Relaxed structures: ZrTiSi2

The amount of Ge in ZrTiSi2 was varied, by putting it in place of one Si atom (next to 2 Si, 4 Ti and 3 Zr) in cells of 32, 16 and 8 atoms. In each cell the atoms and the lattice relaxed.

Ge substituting for Si (next to 2 Si, 4 Ti and 3 Zr) in ZrTiSi2 (Pmn21), 6.25% Ge, relaxed in PBEsol (GPAW):
32
Lattice="0 6.7077 5.1479 0 -6.7062 5.1459 7.4133 0.0008 5.1469" pbc="T T T"
Ti 0 0.481 1.88
Si 0 -1.864 3.305
Si 0 -5.421 4.413
Ge 0 1.259 4.373
Si 3.708 1.284 4.416
Ti 1.877 -0.517 4.501
Ti 5.562 -0.498 4.495
Zr 0 -2.845 5.802
Zr 3.703 -2.843 5.799
Zr 0 3.862 5.803
Zr 3.71 3.864 5.8
Si 1.853 -4.838 5.88
Si 1.873 1.874 5.896
Si 5.561 1.869 5.881
Si 1.853 -1.277 6.992
Si 5.559 -1.286 6.989
Si 1.854 5.421 6.99
Ti 0 0.502 7.08
Ti 3.713 0.499 7.071
Zr 5.561 -3.853 8.378
Zr 1.868 -3.844 8.369
Si 3.706 -1.863 8.449
Zr 1.853 2.854 8.379
Zr 5.545 2.863 8.37
Si 0 -1.866 8.452
Si 3.708 4.844 8.45
Ti 1.851 -0.497 9.642
Ti 5.537 -0.516 9.648
Si 3.705 1.285 9.563
Si 5.54 1.875 11.043
Si 5.56 -1.276 12.139
Ti 3.7 0.5 12.217

Ge substituting for Si (next to 2 Si, 4 Ti and 3 Zr) in ZrTiSi2 (Pmn21), 12.5% Ge, relaxed in PBEsol (GPAW):
16
Lattice="-3.7168 -0.001 -5.1506 3.7168 -0.001 -5.1506 0 -6.7103 -0.0013" pbc="T T T"
Zr 0 -2.843 -9.647
Ti 0 -6.234 -8.419
Zr -1.872 -3.844 -7.07
Zr 1.872 -3.844 -7.07
Si 0 -1.868 -6.994
Ge 0 -5.452 -5.925
Ti -1.881 -0.518 -5.796
Ti 1.881 -0.518 -5.796
Zr 0 -2.844 -4.495
Si -1.875 -4.834 -4.4
Si 1.875 -4.834 -4.4
Si -1.854 -1.285 -3.303
Si 1.854 -1.285 -3.303
Ti 0 -6.208 -3.219
Si 0 -1.864 -1.848
Si 0 -5.423 -0.733

Ge substituting for Si (next to 2 Si, 4 Ti and 3 Zr) in ZrTiSi2 (Pmn21), 25% Ge, relaxed in PBEsol (GPAW):
8
Lattice="-3.7269 0 0 0 -0.0025 -5.1606 0 -6.734 -0.0032" pbc="T T T"
Zr 0 -2.85 -4.503
Si -1.863 -4.84 -4.387
Ti 0 -6.255 -3.268
Si -1.863 -1.293 -3.306
Zr -1.863 -3.835 -1.921
Si 0 -1.872 -1.85
Ge 0 -5.464 -0.779
Ti -1.863 -0.536 -0.64
